Relaxed structures: CoNiO2

A uniaxial stress strained CoNiO2 along [0001]. Positive strain is tensile. Indices refer to the conventional cell of the ordered crystal (R-3m). On the cubic axes of the simpler crystal in which Co and Ni aren't told apart, [0001] is of the type <111>. The atoms and the rest of the lattice relaxed, so that the only stress is the imposed one.

CoNiO2 (R-3m), -0.75% uniaxial strain along [0001], spin-polarized, relaxed in PBEsol (VASP):
{"group": "R-3m", "cell": {"a": 2.855, "c": 14.936}, "sites": [["Co", "3a", 0, 0, 0], ["Ni", "3b", 0, 0, 0.5], ["O", "6c", 0, 0, 0.2482]]}

CoNiO2 (R-3m), +0.75% uniaxial strain along [0001], spin-polarized, relaxed in PBEsol (VASP):
{"group": "R-3m", "cell": {"a": 2.836, "c": 15.162}, "sites": [["Co", "3a", 0, 0, 0], ["Ni", "3b", 0, 0, 0.5], ["O", "6c", 0, 0, 0.2482]]}

CoNiO2 (R-3m), +1.5% uniaxial strain along [0001], spin-polarized, relaxed in PBEsol (VASP):
{"group": "R-3m", "cell": {"a": 2.826, "c": 15.275}, "sites": [["Co", "3a", 0, 0, 0], ["Ni", "3b", 0, 0, 0.5], ["O", "6c", 0, 0, 0.2483]]}

CoNiO2 (R-3m), +1.5% uniaxial strain along [0001], other dimensions held, spin-polarized, relaxed in PBEsol (VASP):
{"group": "R-3m", "cell": {"a": 2.846, "c": 15.275}, "sites": [["Co", "3a", 0, 0, 0], ["Ni", "3b", 0, 0, 0.5], ["O", "6c", 0, 0, 0.2482]]}
